NbZn3Pt4 (I4/mmm)

NbZn3Pt4 was derived from NbPt (P4/mmm) by replacing 75% of the Nb by Zn in an ordered pattern.

How was it computed?
The geometry is from r2SCAN (our DFT code, 500 eV cutoff) under symmetry constraints. Single-point runs followed with RPA@r2SCAN (VASP). Values from the hybrid HSE06 (our DFT code) and PBEsol (our DFT code) follow a separate relaxation.

Computing times, on virtual CPUs of a shared AMD EPYC server
Method | k-points | One run
r2SCAN (our DFT code) | 9×9×9 | 63 s on 1 CPU
PBEsol (our DFT code) | 9×9×9 | 49 s on 1 CPU
r2SCAN+SOC (our DFT code) | 9×9×9 | 1.7 min on 2 CPUs
HSE06 (our DFT code) | 7×7×7 | 35 s on 8 CPUs
RPA@r2SCAN (VASP) | n/a | not given
PBEsol+DMFT (w2dynamics) | 8×8×8 | not given
One run is the wall time to compute the 8-atom cell from scratch, at fixed geometry with those k-points, plus any analysis of its bands, orbitals and charges, which differs between methods. The RPA's time for a cell covers about twenty starts of its program, on the primitive cell and several k-meshes, which count as one run. DMFT's k-points and times are for primitive cells, which can have fewer atoms, and one run covers its bands and all the iterations of its loop.

The RPA's numerical error is about 5 meV per atom in a crystal with a clear gap and 15 in one without, or at times three times that, so it doesn't resolve smaller differences. HSE06 tends to make a metal's bands too wide and its moments too large, so a GGA is often nearer to measurement. The density of states is a broadened average over interpolated bands, and can be 20% or more from the value at the Fermi level itself.

Where are the atoms?
{"space_group": "I4/mmm (No. 139)", "abc_angstrom": [5.723, 5.723, 7.296], "angles": [90, 90, 90], "sites": [["Zn", "2a", 0, 0, 0], ["Zn", "4c", 0, 0.5, 0], ["Nb", "2b", 0, 0, 0.5], ["Pt", "8f", 0.25, 0.25, 0.25]]}

What does the calculation predict?
Property | r2SCAN | HSE06 | PBEsol | RPA@r2SCAN
Formation energy (eV/atom) | −0.497 | −0.583 | −0.441 | −0.496
Volume per atom (Å³) | 14.94 | 14.95 | 14.70 | n/a
Bulk modulus (GPa) | n/a | 203 | 213 | n/a
Density of states within 0.4 eV of E_F (states/eV per atom) | 0.56 | 0.42 | 0.64 | n/a
Shear modulus (GPa) | n/a | 69 | 63 | n/a
Debye temperature from elasticity (K) | n/a | 292 | 280 | n/a

It has no band gap in r2SCAN, and the states at the Fermi level are mainly Nb d and Pt d. It has none in HSE06 either. Dynamical mean-field theory (PBEsol+DMFT in w2dynamics; U = 3 eV and J = 0.48 eV on Nb d) describes the paramagnet at 600 K. Such results depend on U and J. The paramagnet is a Fermi liquid. It has a mass enhancement of 1.1 and no large unscreened d moment.

What is known of its stability?
At 0 K, r2SCAN finds no imaginary vibration at the zone centre. Its r2SCAN energy of mixing from NbPt and ZnPt in the P4/mmm structure is +152 meV/atom. In RPA@r2SCAN (VASP), at the r2SCAN geometry, this crystal's energy of mixing from NbPt and ZnPt in the P4/mmm structure is 158.5 meV/atom.